Relaxed structures: HfSiC2

The amount of Ga in HfSiC2 was varied, by putting it in place of one Si atom (site 1 of 2) in cells of 32 and 16 atoms. In each cell the atoms and the lattice relaxed.

Ga substituting for Si (site 1 of 2) in HfSiC2 (P3m1), 12.5% Ga, spin-polarized, relaxed in PBE (VASP):
{"group": "P3m1", "cell": {"a": 6.684, "c": 11.086}, "sites": [["C", "1a", 0, 0, 0.7446], ["C", "1b", "1/3", "2/3", 0.2551], ["C", "1c", "2/3", "1/3", 0.5267], ["C", "1c", "2/3", "1/3", 0.9746], ["C", "3d", 0.166, 0.3321, 0.5266], ["C", "3d", 0.1777, 0.3555, 0.9772], ["C", "3d", 0.3336, 0.1668, 0.2513], ["C", "3d", 0.5002, 0.0004, 0.75], ["Ga", "1a", 0, 0, 0.9331], ["Hf", "1b", "1/3", "2/3", 0.45], ["Hf", "1c", "2/3", "1/3", 0.1757], ["Hf", "3d", 0.1673, 0.3346, 0.1759], ["Hf", "3d", 0.3337, 0.1668, 0.4479], ["Si", "1c", "2/3", "1/3", 0.6974], ["Si", "3d", 0.0041, 0.502, 0.924], ["Si", "3d", 0.167, 0.334, 0.6973]]}

Ga substituting for Si (site 1 of 2) in HfSiC2 (P3m1), 25% Ga, spin-polarized, relaxed in PBE (VASP):
16
Lattice="3.3634 0 0 -1.6817 2.9128 0 0 0 22.1449" pbc="T T T"
Hf 0 1.942 1.952
C 1.682 0.971 2.775
Hf 1.682 0.971 4.953
C 0 1.942 5.799
Si 0 1.942 7.702
C 0 0 8.208
Ga 0 0 10.309
C 0 1.942 10.865
Hf 0 1.942 13.042
C 1.682 0.971 13.889
Hf 1.682 0.971 16.052
C 0 1.942 16.91
Si 0 1.942 18.794
C 0 0 19.385
Si 0 0 21.306
C 0 1.942 21.872
